Computed properties of KRb2TiCl6 (R-3)

KRb2TiCl6 was built from K3TiCl6 (R-3) by replacing 66.7% of the K by Rb in an ordered pattern.

How was it computed?
HSE06: hybrid DFT (our DFT code), gave the structure
r2SCAN: meta-GGA DFT (our DFT code), relaxed for itself

Computing times, on virtual CPUs of a shared Intel Xeon server
Method | k-points | One run
HSE06 (our DFT code) | 4×4×4 | 2.9 min on 4 CPUs
HSE06 (VASP) | 2×2×2 | not given
r2SCAN (our DFT code) | 4×4×4 | 1.9 min on 2 CPUs
r2SCAN+D3(BJ)-ATM (our DFT code) | 4×4×4 | 2 min on 1 CPU
HISS (our DFT code) | 2×2×2 | 3.2 min on 1 CPU
One run is the wall time to compute the 10-atom cell from scratch, at fixed geometry with those k-points, plus any analysis of its bands, orbitals and charges, which differs between methods. Semilocal runs correct the energies, forces and stresses of HSE06 (VASP) for a coarse k-mesh, and a single run's time leaves them out.

Bulk KRb2TiCl6 was computed with parallel spins. At its relaxed geometry under PBEsol, the lower of two antiparallel starts ends within 15 meV per magnetic atom, so the true order is left open.

Where are the atoms?
The crystal is trigonal (R-3). Its primitive cell in JSON:
{"lattice_angstrom": [[3.8844, 2.2427, 5.9474], [-3.8844, 2.2427, 5.9474], [0.0, -4.4853, 5.9474]], "species": ["Cl", "Cl", "Cl", "Cl", "Cl", "Cl", "K", "Rb", "Rb", "Ti"], "fractional": [[0.6471, 0.794, 0.2917], [0.3529, 0.206, 0.7083], [0.2917, 0.6471, 0.794], [0.7083, 0.3529, 0.206], [0.794, 0.2917, 0.6471], [0.206, 0.7083, 0.3529], [0.0, 0.0, 0.0], [0.2611, 0.2611, 0.2611], [0.7389, 0.7389, 0.7389], [0.5, 0.5, 0.5]]}

What does the calculation predict?
Method | Band gap (eV) | Formation energy (eV/atom) | Spin moment per atom (μB) | Volume per atom (Å³)
HSE06 | 2.80 | −2.052 | 0.10 | 31.09
r2SCAN | 0.75 | −2.160 | 0.10 | 30.24

In HSE06 the conduction edge is mainly Ti d. The hybrid HISS in our DFT code disagrees on the band gap, giving 4.18 eV. Local-orbital PBEsol in the program SIESTA disagrees on the band gap, giving 0.00 eV. PBEsol+DMFT in the program w2dynamics has no result, as its self-consistent loop didn't settle.

What is known of its stability?
At 0 K, PBEsol in our DFT code finds almost no stiffness against one strain. Its HSE06 energy of mixing from K3TiCl6 and Rb3TiCl6 in the R-3 structure is −9 meV/atom.